Relaxed structures: Ti3Pt2PdZnIn2

One point defect at a time was put into Ti3Pt2PdZnIn2: Zn-on-Ti antisite (site 2 of 2); Pt vacancy; C interstitial. The perfect cell has 27 atoms. Its lattice was held, and the atoms relaxed.

Ti3Pt2PdZnIn2 (Amm2), relaxed in r2SCAN:
{"group": "Amm2", "cell": {"a": 2.957, "b": 13.067, "c": 7.691}, "sites": [["In", "4e", 0.5, 0.1406, 0.7412], ["Pd", "2a", 0, 0, 0.5692], ["Pt", "4e", 0.5, 0.1658, 0.0978], ["Ti", "2a", 0, 0, 0.9942], ["Ti", "4d", 0, 0.1841, 0.3999], ["Zn", "2b", 0.5, 0, 0.2972]]}

Ti3Pt2PdZnIn2 (Amm2), relaxed in PBEsol:
{"group": "Amm2", "cell": {"a": 2.895, "b": 13.052, "c": 7.677}, "sites": [["In", "4e", 0.5, 0.1422, 0.7427], ["Pd", "2a", 0, 0, 0.5703], ["Pt", "4e", 0.5, 0.1661, 0.0981], ["Ti", "2a", 0, 0, 0.9887], ["Ti", "4d", 0, 0.1828, 0.4017], ["Zn", "2b", 0.5, 0, 0.2943]]}

A neutral Zn-on-Ti antisite (site 2 of 2) in Ti3Pt2PdZnIn2 (Amm2), 27-atom cell, relaxed in r2SCAN:
27
Lattice="0 6.5334 3.8456 0 -6.5334 3.8456 8.8719 0 0" pbc="T T T"
Zn 1.502 0 2.293
Zn 4.436 -0.016 2.285
Zn 7.37 0 2.293
Zn 0 2.32 3.024
Ti 0 -2.435 3.07
Ti 2.947 -2.385 3.084
Ti 5.925 -2.385 3.084
Ti 2.915 2.411 3.058
Ti 5.957 2.411 3.058
Pd 0 -0.029 4.381
Pd 2.971 0.014 4.385
Pd 5.901 0.014 4.385
Pt 1.498 -4.359 4.597
Pt 7.374 -4.359 4.597
Pt 4.436 4.349 4.576
Pt 1.488 4.383 4.603
Pt 7.384 4.383 4.603
Pt 4.436 -4.369 4.655
In 1.469 -1.836 5.712
In 4.436 -1.832 5.701
In 7.403 -1.836 5.712
In 1.473 1.841 5.689
In 7.398 1.841 5.689
In 4.436 1.854 5.721
Ti 0 0.016 7.649
Ti 2.956 0.004 7.635
Ti 5.916 0.004 7.635

A neutral Zn-on-Ti antisite (site 2 of 2) in Ti3Pt2PdZnIn2 (Amm2), 27-atom cell, relaxed in PBEsol:
27
Lattice="0 6.5261 3.8385 0 -6.5261 3.8385 8.6848 0 0" pbc="T T T"
Zn 1.47 0.001 2.266
Zn 4.342 -0.008 2.257
Zn 7.215 0.001 2.266
Zn 0 2.338 3.041
Ti 0 -2.414 3.083
Ti 2.88 -2.371 3.089
Ti 5.805 -2.371 3.089
Ti 2.869 2.385 3.078
Ti 5.816 2.385 3.078
Pd 0 -0.017 4.373
Pd 2.912 0.004 4.383
Pd 5.773 0.004 4.383
Pt 1.463 -4.35 4.591
Pt 4.342 -4.361 4.626
Pt 7.222 -4.35 4.591
Pt 4.342 4.349 4.578
Pt 1.451 4.371 4.598
Pt 7.234 4.371 4.598
In 1.439 -1.851 5.711
In 4.342 -1.861 5.705
In 7.246 -1.851 5.711
In 1.444 1.854 5.694
In 4.342 1.871 5.714
In 7.241 1.854 5.694
Ti 0 0.011 7.596
Ti 2.892 0.002 7.577
Ti 5.793 0.002 7.577

A neutral Pt vacancy in Ti3Pt2PdZnIn2 (Amm2), 27-atom cell, relaxed in r2SCAN:
26
Lattice="0 6.5334 3.8456 0 -6.5334 3.8456 8.8719 0 0" pbc="T T T"
Zn 1.479 0.031 2.258
Zn 4.415 -0.001 2.297
Zn 7.415 -0.001 2.297
Ti 0.013 2.368 3.02
Ti 2.944 2.368 3.02
Ti 2.963 -2.405 3.072
Ti 5.915 -2.385 3.062
Ti 8.866 -2.405 3.072
Ti 5.915 2.431 3.093
Ti 0.028 -6.469 3.831
Ti 2.929 -6.469 3.831
Pd 0.033 0.008 4.384
Pd 2.925 0.008 4.384
Pd 5.915 0.012 4.388
Pt 4.465 -4.386 4.607
Pt 7.365 -4.386 4.607
Pt 1.479 4.356 4.58
Pt 4.425 4.381 4.585
Pt 7.404 4.381 4.585
In 1.479 -1.984 5.62
In 4.415 -1.837 5.694
In 7.415 -1.837 5.694
In 4.419 1.851 5.702
In 7.411 1.851 5.702
In 1.479 1.837 5.838
Ti 5.915 -0.024 7.66

A neutral Pt vacancy in Ti3Pt2PdZnIn2 (Amm2), 27-atom cell, relaxed in PBEsol:
26
Lattice="0 6.5261 3.8385 0 -6.5261 3.8385 8.6848 0 0" pbc="T T T"
Zn 1.447 0.03 2.24
Zn 4.323 0.005 2.27
Zn 7.256 0.005 2.27
Ti 2.898 2.353 3.044
Ti 8.682 2.353 3.044
Ti 2.92 -2.376 3.068
Ti 5.79 -2.362 3.073
Ti 8.66 -2.376 3.068
Ti 5.79 2.404 3.101
Pd 0.03 0.004 4.391
Pd 2.865 0.004 4.391
Pd 5.79 0.011 4.387
Pt 4.356 -4.369 4.598
Pt 7.224 -4.369 4.598
Pt 1.447 4.352 4.566
Pt 4.334 4.37 4.579
Pt 7.245 4.37 4.579
In 1.447 -2.025 5.606
In 4.326 -1.854 5.697
In 7.254 -1.854 5.697
In 4.329 1.868 5.703
In 7.251 1.868 5.703
In 1.447 1.863 5.843
Ti 0.013 0.049 7.621
Ti 2.882 0.049 7.621
Ti 5.79 -0.014 7.595

A neutral C interstitial in Ti3Pt2PdZnIn2 (Amm2), 27-atom cell, relaxed in r2SCAN:
28
Lattice="0 6.5334 3.8456 0 -6.5334 3.8456 8.8719 0 0" pbc="T T T"
C 2.957 1.333 1.508
Zn 7.393 0.08 2.322
Zn 1.452 0.021 2.357
Zn 4.463 0.021 2.357
Ti 0.018 -2.356 3.143
Ti 5.897 -2.356 3.143
Ti 2.957 -2.437 3.165
Ti 2.957 2.494 3.158
Ti 5.951 2.486 3.179
Ti 8.836 2.486 3.179
Ti 2.957 -6.515 3.841
Pd 2.957 0.001 4.445
Pd 5.93 0.05 4.437
Pd 8.857 0.05 4.437
Pt 1.205 -4.33 4.648
Pt 4.709 -4.33 4.648
Pt 7.393 -4.308 4.639
Pt 1.469 4.421 4.678
Pt 4.445 4.421 4.678
Pt 7.393 4.419 4.673
In 7.393 -1.806 5.737
In 1.475 -1.811 5.756
In 4.44 -1.811 5.756
In 1.486 1.862 5.76
In 4.429 1.862 5.76
In 7.393 1.889 5.765
Ti 5.953 0.009 7.628
Ti 8.834 0.009 7.628

A neutral C interstitial in Ti3Pt2PdZnIn2 (Amm2), 27-atom cell, relaxed in PBEsol:
28
Lattice="0 6.5261 3.8385 0 -6.5261 3.8385 8.6848 0 0" pbc="T T T"
C 2.895 1.276 1.551
Zn 1.398 0.013 2.337
Zn 4.392 0.013 2.337
Zn 7.237 0.076 2.299
Ti 0.016 -2.334 3.142
Ti 5.774 -2.334 3.142
Ti 2.895 -2.408 3.155
Ti 2.895 2.484 3.166
Ti 5.828 2.468 3.178
Ti 8.646 2.468 3.178
Pd 2.895 -0.001 4.436
Pd 5.806 0.054 4.439
Pd 8.669 0.054 4.439
Pt 1.217 -4.308 4.633
Pt 4.573 -4.308 4.633
Pt 7.237 -4.299 4.631
Pt 1.437 4.408 4.665
Pt 4.353 4.408 4.665
Pt 7.237 4.409 4.657
In 7.237 -1.821 5.735
In 1.444 -1.82 5.756
In 4.346 -1.82 5.756
In 1.456 1.874 5.758
In 4.334 1.874 5.758
In 7.237 1.912 5.762
Ti 5.838 0.018 7.58
Ti 8.637 0.018 7.58
Ti 2.895 0.013 7.666
